Crystal record: Tb2Co3Ge5 (C2/c)

The starting structure is Materials Project mp-1005831.

Method
VASP relaxed the atoms and the lattice in PBE, with PBE PAW potentials (Co, Ge_d, Tb_3), a 520 eV cutoff, Gaussian smearing of 0.1 eV and 4×4×5 k-points along the computed cell's own vectors. The spins are collinear and spin–orbit coupling is left out, so no moment has an orbital part. An atom's moment is the part within a sphere round it, so the atoms' moments needn't add up to the cell's. In a test, such moments on V to Ni lay typically 0.2 to 0.4 μB from measured ordered moments. In a test, a search of spin orders like the one below ended with antiparallel spins for three in four known antiferromagnets, and with parallel ones for seven in eight ferromagnets.

Computing times, on virtual CPUs of a shared server
Method | k-points | Work | Runs | Total CPU time
PBE (VASP) | 4×4×5 | 1 cell of 20 atoms, relaxed | 4 | 4.2 h
A total includes any relaxation, mostly from another method's geometry, and further runs for band edges, spin states, other properties or references, whose cells and meshes can differ.

The 4f electrons of Tb are frozen in the core, as in Tb³⁺, so no computed moment includes theirs. By Hund's rules the free ion has 9 μB, from spin and orbit together, and a crystal's field can lower that. The PBE formation energy is against the pure elements, each relaxed by the same method, and has no fitted corrections. In a test on known compounds, such values lay typically 0.05 eV per atom from measured enthalpies, and over 0.18 in one case of ten. It doesn't show whether the crystal is stable against other compounds.

Structure
The crystal is monoclinic, C2/c (No. 15), with a = 11.090 Å, b = 11.810 Å, c = 5.757 Å, β = 119.4°. These and the sites are of the conventional cell, and the computed one has 20 atoms.

Element | Site | Position | Spin moment in PBE, without the 4f electrons of Tb (μB)
Co | 8f | 0.0991, 0.6396, 0.1200 | 0.05
Co | 4e | 0, 0.0044, 3/4 | 0.52
Ge | 4e | 0, 0.4911, 1/4 | 0.00
Ge | 8f | 0.1679, 0.0927, 0.1724 | 0.00
Ge | 4e | 0, 0.2162, 3/4 | 0.00
Ge | 4e | 0, 0.2296, 1/4 | 0.00
Tb | 8f | 0.2334, 0.3613, 0.2329 | 0.00

Results
Net spin moment of the 20-atom cell, without the 4f electrons of Tb: PBE gives 1.17 μB
Formation energy: PBE gives −0.587 eV/atom
Volume: PBE gives 16.42 Å³ per atom

In PBE the state given has parallel spins, and no gap or one of under 0.1 eV. Its spins started with sizes of 2.5 μB on Co. The crystal was first relaxed from a start with parallel spins, and one other pattern of signs was then tried at that geometry. The first state is the one given. The other had no atom with a moment of 0.1 μB or more, with a net moment of 0.00 μB for this cell, and lay 10 meV per atom of Co above it. An order that wasn't tried may lie lower. The relaxation kept the symmetry of the atoms and their starting spins. Any distortions of under 0.02 Å were then averaged out.